Relaxed structures: SnHgSeTe

Biaxial strain was applied to SnHgSeTe in the (100) plane. Positive strain is tensile. Indices refer to the conventional cell of the ordered crystal (Pm). On the tetragonal axes of the simpler crystal in which Hg and Sn aren't told apart, (100) is of the type {100}. The atoms and the rest of the lattice relaxed, so that the only stress is the imposed one.

SnHgSeTe (Pm), -1.6% biaxial strain in the (100) plane, relaxed in rVV10:
{"group": "Pm", "cell": {"a": 4.418, "b": 4.261, "c": 12.33, "beta": 90.58}, "sites": [["Hg", "1a", 0.7725, 0, 0.3759], ["Hg", "1b", 0.249, 0.5, 0.1371], ["Se", "1a", 0.7291, 0, 0.624], ["Se", "1b", 0.2547, 0.5, 0.3822], ["Sn", "1a", 0.7422, 0, 0.8617], ["Sn", "1b", 0.2666, 0.5, 0.6102], ["Te", "1a", 0.7477, 0, 0.1316], ["Te", "1b", 0.2381, 0.5, 0.8772]]}

SnHgSeTe (Pm), -0.8% biaxial strain in the (100) plane, relaxed in rVV10:
{"group": "Pm", "cell": {"a": 4.373, "b": 4.295, "c": 12.43, "beta": 90.5}, "sites": [["Hg", "1a", 0.7658, 0, 0.3748], ["Hg", "1b", 0.2496, 0.5, 0.1379], ["Se", "1a", 0.7337, 0, 0.625], ["Se", "1b", 0.2553, 0.5, 0.3836], ["Sn", "1a", 0.7436, 0, 0.8592], ["Sn", "1b", 0.2619, 0.5, 0.6101], ["Te", "1a", 0.7488, 0, 0.1315], ["Te", "1b", 0.2413, 0.5, 0.8779]]}

SnHgSeTe (Pm), +0.8% biaxial strain in the (100) plane, relaxed in rVV10:
{"group": "Pm", "cell": {"a": 4.294, "b": 4.365, "c": 12.631, "beta": 90.12}, "sites": [["Hg", "1a", 0.7536, 0, 0.3724], ["Hg", "1b", 0.2499, 0.5, 0.1391], ["Se", "1a", 0.7466, 0, 0.6266], ["Se", "1b", 0.2516, 0.5, 0.3866], ["Sn", "1a", 0.7485, 0, 0.8537], ["Sn", "1b", 0.2518, 0.5, 0.6095], ["Te", "1a", 0.7498, 0, 0.1326], ["Te", "1b", 0.2483, 0.5, 0.8795]]}

SnHgSeTe (Pm), +1.6% biaxial strain in the (100) plane, relaxed in rVV10:
{"group": "Pm", "cell": {"a": 4.265, "b": 4.399, "c": 12.731, "beta": 90.11}, "sites": [["Hg", "1a", 0.7538, 0, 0.3712], ["Hg", "1b", 0.2498, 0.5, 0.1388], ["Se", "1a", 0.7469, 0, 0.6275], ["Se", "1b", 0.2517, 0.5, 0.3881], ["Sn", "1a", 0.7486, 0, 0.8515], ["Sn", "1b", 0.2511, 0.5, 0.6094], ["Te", "1a", 0.7497, 0, 0.1333], ["Te", "1b", 0.2485, 0.5, 0.8802]]}

SnHgSeTe (Pm), +1.6% biaxial strain in the (100) plane, other dimensions held, relaxed in rVV10:
{"group": "Pm", "cell": {"a": 4.33, "b": 4.399, "c": 12.731, "beta": 90.12}, "sites": [["Hg", "1a", 0.758, 0, 0.3714], ["Hg", "1b", 0.2501, 0.5, 0.1382], ["Se", "1a", 0.7421, 0, 0.6272], ["Se", "1b", 0.2527, 0.5, 0.3881], ["Sn", "1a", 0.7463, 0, 0.8517], ["Sn", "1b", 0.2548, 0.5, 0.6091], ["Te", "1a", 0.7498, 0, 0.1344], ["Te", "1b", 0.2461, 0.5, 0.8799]]}
